Relaxed structures: Y3ZrIr8

One point defect at a time was put into Y3ZrIr8: Y vacancy (next to 12 Ir, 1 Y and 3 Zr); Ir vacancy (site 2 of 4). The perfect cell has 36 atoms. Its lattice was held, and the atoms relaxed.

Y3ZrIr8 (Cm), relaxed in r2SCAN:
{"group": "Cm", "cell": {"a": 9.184, "b": 5.302, "c": 9.187, "beta": 109.46}, "sites": [["Ir", "2a", 0.0623, 0.5, 0.1844], ["Ir", "2a", 0.0631, 0, 0.6923], ["Ir", "2a", 0.3129, 0.5, 0.4381], ["Ir", "2a", 0.313, 0, 0.9383], ["Ir", "4b", 0.3109, 0.2513, 0.1842], ["Ir", "4b", 0.3145, 0.2515, 0.6921], ["Y", "2a", 0, 0, 0.0001], ["Y", "2a", 0.0006, 0.5, 0.5017], ["Y", "2a", 0.1254, 0, 0.3762], ["Zr", "2a", 0.1248, 0.5, 0.8746]]}

A neutral Y vacancy (next to 12 Ir, 1 Y and 3 Zr) in Y3ZrIr8 (Cm), 36-atom cell, relaxed in r2SCAN:
35
Lattice="7.9532 -4.5918 0 7.9532 4.5918 0 -2.6511 1.5306 8.6615" pbc="T T T"
Y 5.302 -0.006 0.073
Y 10.609 0.003 0.073
Ir 5.302 -3.061 0.547
Ir 2.669 1.54 0.545
Ir 7.954 1.51 0.545
Zr 7.955 -1.997 0.894
Zr 2.252 -1.3 0.891
Zr 5.707 3.293 0.894
Ir 6.633 -3.83 2.703
Ir 5.32 -1.535 2.693
Ir 10.57 -1.527 2.681
Ir 1.304 0.755 2.681
Ir 3.97 0.753 2.683
Ir 6.607 0.793 2.681
Ir 9.286 0.777 2.683
Ir 11.943 0.752 2.693
Ir 7.952 3.085 2.681
Y 2.692 -1.554 4.243
Y 7.927 -1.526 4.247
Y 5.285 3.081 4.247
Ir -0.012 0.007 4.888
Ir 5.306 -0.022 4.875
Ir 10.625 0.007 4.875
Y 2.643 1.525 5.426
Y 7.954 1.541 5.426
Y 5.308 -3.065 5.724
Ir 1.31 -0.756 7.082
Ir 9.297 -0.75 7.08
Ir 3.954 -0.749 7.061
Ir 6.656 -0.745 7.059
Ir 0.024 1.544 7.063
Ir 5.298 1.508 7.08
Ir 10.579 1.542 7.061
Ir 3.973 3.792 7.059
Ir 6.628 3.799 7.063

A neutral Y vacancy (next to 12 Ir, 1 Y and 3 Zr) in Y3ZrIr8 (Cm), 36-atom cell, relaxed in PBEsol:
35
Lattice="7.9067 -4.5649 0 7.9067 4.5649 0 -2.6356 1.5216 8.6106" pbc="T T T"
Y 5.271 -0.004 0.054
Y 10.545 0.002 0.054
Ir 5.274 -3.045 0.539
Ir 2.649 1.528 0.536
Ir 7.908 1.507 0.536
Zr 7.907 -1.902 0.926
Zr 2.31 -1.334 0.921
Zr 5.601 3.233 0.926
Ir 6.594 -3.807 2.678
Ir 5.28 -1.524 2.672
Ir 10.523 -1.517 2.662
Ir 1.299 0.75 2.656
Ir 3.953 0.755 2.665
Ir 6.575 0.775 2.662
Ir 9.23 0.764 2.665
Ir 11.866 0.754 2.672
Ir 7.906 3.065 2.656
Y 2.667 -1.54 4.239
Y 7.884 -1.523 4.241
Y 5.261 3.063 4.241
Ir 5.274 -0.019 4.843
Ir 10.56 0.007 4.843
Ir -0.009 0.005 4.855
Y 2.629 1.518 5.39
Y 7.907 1.529 5.39
Y 5.276 -3.046 5.656
Ir 1.302 -0.752 7.034
Ir 3.938 -0.749 7.022
Ir 6.607 -0.745 7.023
Ir 9.24 -0.747 7.026
Ir 0.017 1.531 7.022
Ir 5.267 1.502 7.026
Ir 10.524 1.529 7.022
Ir 3.948 3.78 7.023
Ir 6.589 3.785 7.022

A neutral Ir vacancy (site 2 of 4) in Y3ZrIr8 (Cm), 36-atom cell, relaxed in r2SCAN:
35
Lattice="7.9532 -4.5918 0 7.9532 4.5918 0 -2.6511 1.5306 8.6615" pbc="T T T"
Y 5.318 0.008 0.008
Y 10.606 -0.018 0.008
Ir 5.282 -3.05 0.531
Ir 2.583 1.398 0.533
Ir 8.034 1.656 0.533
Zr 7.956 -1.493 1.081
Zr 5.271 3.04 1.081
Zr 2.682 -1.549 1.156
Ir 6.658 -3.844 2.615
Ir 10.607 -1.531 2.623
Ir 6.63 0.764 2.623
Ir 5.307 -1.525 2.691
Ir 1.287 0.739 2.682
Ir 3.989 0.766 2.674
Ir 9.284 0.755 2.674
Ir 11.928 0.758 2.691
Ir 7.957 3.108 2.682
Y 2.647 -1.528 4.331
Y 7.958 -1.534 4.3
Y 5.307 3.059 4.3
Ir 5.32 0.029 4.867
Ir 10.588 -0.03 4.867
Y 5.294 -3.057 5.396
Y 2.661 1.541 5.417
Y 7.949 1.517 5.417
Ir 3.979 -0.761 7.041
Ir -0.004 1.485 7.036
Ir 10.602 1.526 7.041
Ir 6.665 3.852 7.036
Ir 6.628 -0.755 7.059
Ir 9.28 -0.762 7.113
Ir 1.293 -0.747 7.092
Ir 5.3 1.528 7.113
Ir 3.968 3.821 7.059
Y 5.273 -3.044 8.626

A neutral Ir vacancy (site 2 of 4) in Y3ZrIr8 (Cm), 36-atom cell, relaxed in PBEsol:
35
Lattice="7.9067 -4.5649 0 7.9067 4.5649 0 -2.6356 1.5216 8.6106" pbc="T T T"
Y 5.287 0.008 0.006
Y 10.543 -0.018 0.006
Ir 5.255 -3.034 0.529
Ir 2.569 1.397 0.53
Ir 7.982 1.641 0.53
Zr 2.666 -1.539 1.132
Zr 7.909 -1.487 1.074
Zr 5.243 3.024 1.074
Ir 6.618 -3.821 2.608
Ir 10.543 -1.523 2.614
Ir 6.59 0.76 2.614
Ir 5.278 -1.516 2.674
Ir 1.281 0.736 2.669
Ir 3.965 0.762 2.659
Ir 9.23 0.75 2.659
Ir 11.859 0.752 2.674
Ir 7.91 3.087 2.669
Y 2.634 -1.521 4.3
Y 7.91 -1.524 4.277
Y 5.275 3.041 4.277
Ir 5.287 0.027 4.838
Ir 10.527 -0.028 4.838
Y 5.263 -3.038 5.369
Y 2.645 1.53 5.386
Y 7.904 1.51 5.386
Ir 3.955 -0.756 7
Ir 6.588 -0.752 7.017
Ir 1.288 -0.744 7.047
Ir -0.004 1.479 6.995
Ir 10.538 1.518 7
Ir 3.945 3.8 7.017
Ir 6.624 3.829 6.995
Ir 9.225 -0.759 7.064
Ir 5.27 1.52 7.064
Y 5.243 -3.027 8.581
